Computed properties of NbMo5IrAl (Pmm2)

This crystal was modelled from NbMo5AgAl (Pmm2; itself made from Mo3Al by substitution) by replacing Ag by Ir.

Method
Our DFT code relaxed the cell in r2SCAN, with our DFT code's soft PAW datasets, plane waves to 500 eV, Gaussian smearing of 0.1 eV. That geometry also served for the hybrid HSE06 (our DFT code). A copy was also relaxed with PBEsol (our DFT code) and the machine-learned potential MACE-MPA-0.

Computing times, on virtual CPUs of a shared AMD EPYC server
Method | k-points | One run
r2SCAN (our DFT code) | 8×8×8 | 2.5 min on 1 CPU
PBEsol (our DFT code) | 8×8×8 | 1.9 min on 1 CPU
OFR2 (VASP) | 8×8×8 | not given
r2SCAN+SOC (our DFT code) | 8×8×8 | 2.8 min on 2 CPUs
HSE06 (our DFT code) | 7×7×7 | 78 s on 6 CPUs
MACE-MPA-0 | n/a | under 1 s on 1 CPU
One run is the wall time to compute the 8-atom cell from scratch, at fixed geometry with those k-points, plus any analysis of its bands, orbitals and charges, which differs between methods.

HSE06 tends to make a metal's bands too wide and its moments too large, so a GGA is often nearer to measurement. The density of states is a broadened average over interpolated bands, and can be 20% or more from the value at the Fermi level itself.

Structure
{"space_group": "Pmm2 (No. 25)", "abc_angstrom": [4.979, 5.004, 4.992], "angles": [90, 90, 90], "sites": [["Al", "1a", 0, 0, 0.0035], ["Nb", "1b", 0, 0.5, 0.7468], ["Mo", "1b", 0, 0.5, 0.2457], ["Mo", "2h", 0.5, 0.2482, 0.0029], ["Mo", "2e", 0.2487, 0, 0.5003], ["Ir", "1d", 0.5, 0.5, 0.4975]]}

Properties
Property | r2SCAN | HSE06 | PBEsol | MACE-MPA-0
Formation energy (eV/atom) | −0.204 | n/a | −0.194 | −0.196
Volume per atom (Å³) | 15.55 | n/a | 15.28 | 15.73
Bulk modulus (GPa) | n/a | n/a | 258 | 211
Density of states at E_F (states/eV per atom) | 1.11 | 0.88 | 1.12 | n/a
Shear modulus (GPa) | n/a | n/a | 105 | 84
Debye temperature from elasticity (K) | n/a | n/a | 420 | 378
Highest phonon at Γ (cm⁻¹) | n/a | n/a | 342 | 300

It has no band gap in r2SCAN, and the states at the Fermi level are mainly Mo d. It has none in HSE06 either.

Stability
At 0 K, r2SCAN finds no imaginary vibration in a supercell of 64 atoms.